Relaxed structures: Ca2In2O5

In Ca2In2O5, one In atom in 8 (4-fold site) was replaced by Ge, Sn or Hg. All runs used one cell of 36 atoms, in which the atoms and the lattice relaxed.

Ge substituting for In (4-fold site) in Ca2In2O5 (Ima2), 1 in 8, relaxed in PBE:
36
Lattice="0 5.9288 5.8337 0 -5.8976 5.8021 7.6183 2.9488 -2.9011" pbc="T T T"
O 2.12 0.684 -0.476
O 5.498 0.684 -0.476
In 0.055 0.048 0.017
In 7.563 0.048 0.017
Ca 5.877 2.896 0.111
O 0.572 -1.399 1.484
O 7.047 -1.399 1.484
O 7.024 4.501 1.487
O 3.809 5.197 2.326
O 3.809 -0.924 2.408
O 2.124 2.226 2.439
O 5.494 2.226 2.439
In 0.019 2.949 2.891
In 7.599 2.949 2.891
Ca 5.92 6.046 3.018
Ge 3.809 -2.643 3.103
Ca 1.722 0.049 3.083
Ca 5.896 0.049 3.083
In 3.809 3.198 3.158
O 0.577 -1.547 4.396
O 7.041 -1.547 4.396
O 0.332 4.421 4.41
O 7.286 4.421 4.41
O 3.809 -2.278 4.929
O 3.809 3.636 5.274
O 2.11 0.722 5.362
O 5.508 0.722 5.362
Ca 1.741 -3.002 5.913
In 3.809 -0.243 6.014
Ca 1.693 2.882 6.018
Ca 5.925 2.882 6.018
In 3.809 5.633 6.046
O 0.595 -1.396 7.289
O 2.349 2.416 8.397
O 5.269 2.416 8.397
Ca 1.698 0.148 8.82

Sn substituting for In (4-fold site) in Ca2In2O5 (Ima2), 1 in 8, spin-polarized, relaxed in PBE:
36
Lattice="0 5.9311 5.8472 0 -5.9253 5.8414 7.6423 2.9627 -2.9207" pbc="T T T"
O 2.126 0.706 -0.468
O 5.517 0.706 -0.468
Ca 5.936 2.89 0.164
O 0.565 -1.417 1.474
O 7.077 -1.417 1.474
O 7.094 4.513 1.483
O 3.821 -0.777 2.361
O 3.821 5.223 2.36
O 2.123 2.263 2.471
O 5.52 2.263 2.471
Ca 1.699 0.082 3.074
Ca 5.943 0.082 3.074
Ca 5.937 5.989 3.063
Sn 3.821 -2.706 3.169
In 3.821 3.215 3.154
O 0.563 -1.556 4.401
O 7.08 -1.556 4.401
O 0.511 4.389 4.403
O 7.131 4.389 4.403
O 3.821 -2.26 5.24
O 3.821 3.675 5.264
O 2.127 0.707 5.387
O 5.515 0.707 5.387
In 0.012 0.001 5.825
In 7.63 0.001 5.825
In 7.625 5.942 5.832
Ca 1.706 -3.036 6.005
Ca 1.701 2.902 5.958
Ca 5.941 2.902 5.958
In 3.821 -0.234 6.09
In 3.821 5.677 6.064
O 0.548 -1.413 7.324
O 2.186 2.285 8.315
O 5.456 2.285 8.315
Ca 1.705 0.063 8.905
In 0.018 0.017 11.673

Hg substituting for In (4-fold site) in Ca2In2O5 (Ima2), 1 in 8, spin-polarized, relaxed in PBE:
36
Lattice="0 5.9317 5.7807 0 -5.9557 5.8048 7.7027 2.9778 -2.9024" pbc="T T T"
O 2.129 0.696 -0.46
O 5.573 0.696 -0.46
Ca 5.952 2.901 0.113
O 0.552 -1.424 1.455
O 7.151 -1.424 1.455
O 7.155 4.529 1.455
O 3.851 -0.571 2.273
O 3.851 5.278 2.368
O 2.131 2.287 2.462
O 5.572 2.287 2.462
In 7.691 2.968 2.87
Ca 1.8 0.047 3.04
Ca 5.902 0.047 3.04
Ca 5.962 6.02 3.027
Hg 3.851 -2.875 3.114
In 3.851 3.245 3.071
O 0.531 -1.544 4.35
O 7.171 -1.544 4.35
O 0.631 4.366 4.345
O 7.072 4.366 4.345
O 3.851 3.689 5.181
O 2.141 0.665 5.369
O 5.562 0.665 5.369
O 3.851 -2.284 5.458
In 7.675 5.935 5.751
Ca 1.75 -3.055 5.918
Ca 1.782 2.882 5.924
Ca 5.921 2.882 5.924
In 3.851 5.698 5.989
In 3.851 -0.278 6.053
O 0.547 -1.427 7.26
O 1.983 2.223 8.183
O 5.719 2.223 8.183
In 0.012 -2.987 8.675
Ca 1.741 0.064 8.832
In 0.028 -0.021 11.556
